Mg3Zn2Cd3Te8 (Pm)

Mg3Zn2Cd3Te8 was modelled from Mg3Zn5S8 (Pm; itself made from ZnS by substitution) by replacing 60% of the Zn by Cd in an ordered pattern, then replacing S by Te.

We optimised the atoms and lattice with plane-wave r2SCAN in VASP, keeping the symmetry. We then ran the hybrid HSE06@PBE (GPAW) on the result. For comparison we relaxed it with LDA (GPAW).

Computing times, on virtual CPUs of a shared server
Method | k-points | One run
r2SCAN (VASP) | 4×6×2 | not given
r2SCAN (GPAW) | 4×6×2 | 10 min on 8 CPUs
LDA (GPAW) | 4×6×2 | 4.2 min on 8 CPUs
rSCAN (VASP) | 4×6×2 | not given
HSE06@PBE (GPAW) | 2×3×1 | 2.2 min on 4 CPUs
One run is the wall time to compute the 16-atom cell from scratch, at fixed geometry with those k-points, plus any analysis of its bands, orbitals and charges, which differs between methods.

Spin-orbit coupling is left out of the properties listed below, though the crystal holds Te.

The crystal is monoclinic, Pm (No. 6), with a = 7.854 Å, b = 4.524 Å, c = 14.829 Å, β = 90.1°. Its sites are Mg 1a (0.001, 0, 0.4997), 1a (0.999, 0, 0.9985), 1b (0.501, 1/2, 0.0005); Te 1b (0.168, 1/2, 0.9405), 1a (0.330, 0, 0.4299), 1a (0.984, 0, 0.6877), 1a (0.015, 0, 0.1862), 1a (0.666, 0, 0.9329), 1b (0.837, 1/2, 0.4388), 1b (0.512, 1/2, 0.6934), 1b (0.488, 1/2, 0.1903); Cd 1b (0.166, 1/2, 0.7503), 1b (0.833, 1/2, 0.2488), 1b (0.500, 1/2, 0.5014); Zn 1a (0.335, 0, 0.2491), 1a (0.665, 0, 0.7521).

At 0 K, the machine-learned potential PET-OMat-S finds no imaginary vibration in a supercell of 64 atoms.

Property | r2SCAN | HSE06@PBE | LDA
Band gap (eV) | 1.64 | 1.90 | 1.13
Formation energy (eV/atom) | −0.735 | n/a | −0.536
Volume per atom (Å³) | 32.93 | n/a | 30.86
Harmonic-mean electron mass (m_e) | 0.135 | n/a | 0.101

In r2SCAN the gap is direct; the valence edge is mainly Te p; the conduction edge is mainly Te s and Zn s.